Relaxed structures: Pd6Al5

Films of Pd6Al5 with (001) faces were cut to different thicknesses. Each has the bulk's composition, and bare surfaces. The in-plane lattice was held at the bulk's, and all atoms relaxed.

Pd6Al5 (Immm), relaxed in PBEsol:
{"group": "Immm", "cell": {"a": 4.282, "b": 5.864, "c": 12.85}, "sites": [["Al", "2b", 0, 0.5, 0.5], ["Al", "4i", 0, 0, 0.1659], ["Al", "4j", 0, 0.5, 0.1681], ["Pd", "4g", 0, 0.2539, 0], ["Pd", "8l", 0, 0.2478, 0.3366]]}

The (001) surface of Pd6Al5 (Immm), 6.4 Å film, relaxed in r2SCAN:
11
Lattice="5.8912 0.0016 0 -0.0011 4.2936 0 0 0 17.3444" pbc="T T F"
Al -0.001 2.147 6.49
Al 2.945 2.148 6.46
Pd 1.458 0 6.667
Pd 4.434 0.001 6.667
Al 2.946 0.001 8.672
Pd 1.445 2.147 8.672
Pd 4.445 2.148 8.672
Pd 1.458 0 10.677
Pd 4.434 0.001 10.677
Al -0.001 2.147 10.855
Al 2.945 2.148 10.885

The (001) surface of Pd6Al5 (Immm), 6.4 Å film, relaxed in PBEsol:
11
Lattice="5.8638 0.0015 0 -0.0011 4.282 0 0 0 17.3444" pbc="T T F"
Al -0.001 2.141 6.499
Al 2.931 2.142 6.455
Pd 1.448 0 6.678
Pd 4.416 0.001 6.678
Al 2.932 0.001 8.672
Pd 1.44 2.141 8.672
Pd 4.423 2.142 8.672
Pd 1.448 0 10.666
Pd 4.416 0.001 10.666
Al -0.001 2.141 10.845
Al 2.931 2.142 10.89

The (001) surface of Pd6Al5 (Immm), 12.9 Å film, relaxed in r2SCAN:
22
Lattice="5.8912 0.0016 0 -0.0011 4.2936 0 0 0 23.7847" pbc="T T F"
Al -0.001 2.147 6.484
Al 2.945 2.148 6.476
Pd 1.454 0 6.655
Pd 4.437 0.001 6.655
Al 2.946 0.001 8.644
Pd 1.442 2.147 8.7
Pd 4.448 2.148 8.7
Pd 1.46 0 10.741
Pd 4.431 0.001 10.741
Al 2.945 2.148 10.829
Al -0.001 2.147 10.871
Al 2.946 0.001 12.913
Al 0 0 12.956
Pd 1.485 2.147 13.043
Pd 4.405 2.148 13.043
Pd 1.503 0 15.085
Pd 4.389 0.001 15.085
Al -0.001 2.147 15.141
Pd 1.491 2.147 17.13
Pd 4.399 2.148 17.13
Al 0 0 17.308
Al 2.946 0.001 17.3

The (001) surface of Pd6Al5 (Immm), 12.9 Å film, relaxed in PBEsol:
22
Lattice="5.8638 0.0015 0 -0.0011 4.282 0 0 0 23.7847" pbc="T T F"
Al -0.001 2.141 6.507
Al 2.931 2.142 6.475
Pd 1.446 0 6.675
Pd 4.418 0.001 6.675
Al 2.932 0.001 8.657
Pd 1.438 2.141 8.708
Pd 4.425 2.142 8.708
Pd 1.452 0 10.744
Pd 4.412 0.001 10.744
Al 2.931 2.142 10.834
Al -0.001 2.141 10.861
Al 2.932 0.001 12.924
Al 0 0 12.95
Pd 1.479 2.141 13.041
Pd 4.384 2.142 13.041
Pd 1.493 0 15.076
Pd 4.371 0.001 15.076
Al -0.001 2.141 15.127
Pd 1.485 2.141 17.109
Pd 4.377 2.142 17.109
Al 0 0 17.309
Al 2.932 0.001 17.278

The (001) surface of Pd6Al5 (Immm), 19.3 Å film, relaxed in r2SCAN:
33
Lattice="5.8912 0.0016 0 -0.0011 4.2936 0 0 0 30.225" pbc="T T F"
Al -0.001 2.147 6.491
Al 2.945 2.148 6.478
Pd 1.456 0 6.657
Pd 4.435 0.001 6.657
Al 2.946 0.001 8.652
Pd 1.445 2.147 8.695
Pd 4.445 2.148 8.695
Pd 1.459 0 10.752
Pd 4.432 0.001 10.752
Al 2.945 2.148 10.815
Al -0.001 2.147 10.854
Al 2.946 0.001 12.927
Al 0 0 12.969
Pd 1.483 2.147 13.016
Pd 4.407 2.148 13.016
Pd 1.5 0 15.113
Pd 4.391 0.001 15.113
Al -0.001 2.147 15.113
Pd 1.483 2.147 17.209
Pd 4.407 2.148 17.209
Al 0 0 17.256
Al 2.946 0.001 17.299
Al -0.001 2.147 19.371
Al 2.945 2.148 19.41
Pd 1.459 0 19.473
Pd 4.432 0.001 19.473
Pd 1.445 2.147 21.531
Pd 4.445 2.148 21.531
Al 2.946 0.001 21.573
Pd 1.456 0 23.568
Pd 4.435 0.001 23.568
Al -0.001 2.147 23.735
Al 2.945 2.148 23.747

The (001) surface of Pd6Al5 (Immm), 19.3 Å film, relaxed in PBEsol:
33
Lattice="5.8638 0.0015 0 -0.0011 4.282 0 0 0 30.225" pbc="T T F"
Al -0.001 2.141 6.519
Al 2.931 2.142 6.487
Pd 1.447 0 6.688
Pd 4.417 0.001 6.688
Al 2.932 0.001 8.675
Pd 1.44 2.141 8.712
Pd 4.422 2.142 8.712
Pd 1.452 0 10.764
Pd 4.412 0.001 10.764
Al 2.931 2.142 10.83
Al -0.001 2.141 10.852
Al 2.932 0.001 12.949
Al 0 0 12.971
Pd 1.476 2.141 13.02
Pd 4.387 2.142 13.02
Pd 1.49 0 15.113
Pd 4.374 0.001 15.113
Al -0.001 2.141 15.113
Pd 1.476 2.141 17.205
Pd 4.387 2.142 17.205
Al 0 0 17.254
Al 2.932 0.001 17.276
Al -0.001 2.141 19.374
Al 2.931 2.142 19.395
Pd 1.452 0 19.461
Pd 4.412 0.001 19.461
Pd 1.44 2.141 21.513
Pd 4.422 2.142 21.513
Al 2.932 0.001 21.55
Pd 1.447 0 23.537
Pd 4.417 0.001 23.537
Al -0.001 2.141 23.706
Al 2.931 2.142 23.738
